Crystal record: GdNiIrGe2 (P4/nmm)

The starting structure is that of LaNi2Sn2 (P4/nmm), with La replaced by Gd, the Ni on one of its sites replaced by Ir, and Sn replaced by Ge.

VASP relaxed the atoms and the lattice in PBE+U, with PBE PAW potentials (Ni_pv, Ge_d, Gd, Ir), a 520 eV cutoff, Gaussian smearing of 0.1 eV, U = 6 eV on Gd f and 5×5×3 k-points along the computed cell's own vectors. The spins are collinear and spin–orbit coupling is left out, so no moment has an orbital part. An atom's moment is the part within a sphere round it, so the atoms' moments needn't add up to the cell's. In a test, a search of spin orders like the one below ended with antiparallel spins for three in four known antiferromagnets, and with parallel ones for seven in eight ferromagnets.

Computing times, on virtual CPUs of a shared Intel Xeon server
Method | k-points | Work | Runs | Total CPU time
PBE+U (VASP) | 5×5×3 | 1 cell of 20 atoms, relaxed | 14 | 66 h
A total includes any relaxation, mostly from another method's geometry, and further runs for band edges, spin states, other properties or references, whose cells and meshes can differ.

The PBE+U formation energy is against the pure elements, each relaxed by the same method, and has no fitted corrections. In a test on known compounds, such values lay typically 0.05 eV per atom from measured enthalpies, and over 0.18 in one case of ten. It doesn't show whether the crystal is stable against other compounds.

Net spin moment of the 20-atom cell: PBE+U gives 0.00 μB
Formation energy: PBE+U gives −0.671 eV/atom
Volume: PBE+U gives 17.64 Å³ per atom

In PBE+U the state given has antiparallel spins that cancel, and no gap or one of under 0.1 eV. Its spins started with sizes of 7 μB on Gd. The cell was doubled to hold this order. The crystal was first relaxed from a start with the spin of Gd opposed to those of the 3d metals, and two other patterns of signs were then tried at that geometry. The lower lay 2 meV per atom of Gd below the first state, so it was relaxed in its turn and is the one given. The first had parallel spins, with a net moment of 28.90 μB for this cell. So small a difference leaves the true order open. The relaxation kept the symmetry of the atoms and their starting spins. Any distortions of under 0.02 Å were then averaged out.

The crystal is tetragonal (P4/nmm). Its 20-atom cell in extended XYZ format, in Å:
20
Lattice="-4.2623 -4.2623 0 -4.2623 4.2623 0 0 0 -9.7074" pbc="T T T"
Ni 0 0 0
Ni -2.131 -2.131 0
Ni -4.262 0 0
Ni -2.131 2.131 0
Ge 0 0 -4.854
Ge -2.131 -2.131 -4.854
Ge -4.262 -2.131 -1.112
Ge -6.393 0 -8.595
Ge -4.262 0 -4.854
Ge -2.131 2.131 -4.854
Ge -4.262 2.131 -1.112
Ge -2.131 0 -8.595
Gd -4.262 -2.131 -7.338
Gd -6.393 0 -2.369
Gd -4.262 2.131 -7.338
Gd -2.131 0 -2.369
Ir -4.262 -2.131 -3.559
Ir -6.393 0 -6.149
Ir -4.262 2.131 -3.559
Ir -2.131 0 -6.149

Spin moments in μB, in the same order of atoms:
PBE+U: 0.00 0.00 0.00 0.00 0.00 0.00 0.00 0.00 0.00 0.00 0.00 0.00 6.91 6.91 −6.91 −6.91 0.00 0.00 0.00 0.00